Y2Sc4InGaC2 (I4/mmm)

Y2Sc4InGaC2 was derived from YSc2AlC (P4/mmm) by replacing Al by In, then replacing 50% of the In by Ga in an ordered pattern.

Method
We optimised the atoms and lattice with plane-wave r2SCAN in our DFT code, keeping the symmetry. For comparison we relaxed it with PBEsol (our DFT code) and the machine-learned potential PET-OMAD-S.

Computing times, on virtual CPUs of a shared AMD EPYC server
Method | k-points | One run
r2SCAN (our DFT code) | 7×7×7 | 87 s on 1 CPU
r2SCAN (VASP) | 7×7×7 | not given
PBEsol (our DFT code) | 7×7×7 | 57 s on 1 CPU
r2SCAN+D3(BJ) (our DFT code) | 7×7×7 | 59 s on 1 CPU
HSE06 (our DFT code) | 7×7×7 | 52 s on 8 CPUs
HSEsol (our DFT code) | 7×7×7 | 63 s on 8 CPUs
PET-OMAD-S | n/a | under 1 s on 1 CPU
One run is the wall time to compute the 10-atom cell from scratch, at fixed geometry with those k-points, plus any analysis of its bands, orbitals and charges, which differs between methods.

The formation energy's elemental references include diamond-cubic C.

Properties
Formation energy (eV/atom): r2SCAN gives −0.765, PBEsol gives −0.644, PET-OMAD-S gives −0.648
Volume per atom (Å³): r2SCAN gives 20.00, PBEsol gives 19.46, PET-OMAD-S gives 19.46
Bulk modulus (GPa): r2SCAN gives 97, PBEsol gives 98, PET-OMAD-S gives 91
Shear modulus (GPa): r2SCAN gives 81, PBEsol gives 78, PET-OMAD-S gives 76

It has no band gap in r2SCAN. It has none in HSE06 or HSEsol either.

Stability
At 0 K, PBEsol finds no imaginary vibration at the zone centre. Its r2SCAN energy of mixing from YSc2InC and YSc2GaC in the P4/mmm structure is +3 meV/atom.

Structure
data_Y2Sc4InGaC2
_symmetry_space_group_name_H-M 'I4/mmm'
_symmetry_Int_Tables_number 139
_cell_length_a 6.432
_cell_length_b 6.432
_cell_length_c 9.67
_cell_angle_alpha 90
_cell_angle_beta 90
_cell_angle_gamma 90
loop_
_atom_site_label
_atom_site_fract_x
_atom_site_fract_y
_atom_site_fract_z
C1 0 0.5 0.25
Ga1 0 0 0
In1 0 0 0.5
Sc1 0.25 0.25 0.25
Y1 0 0.5 0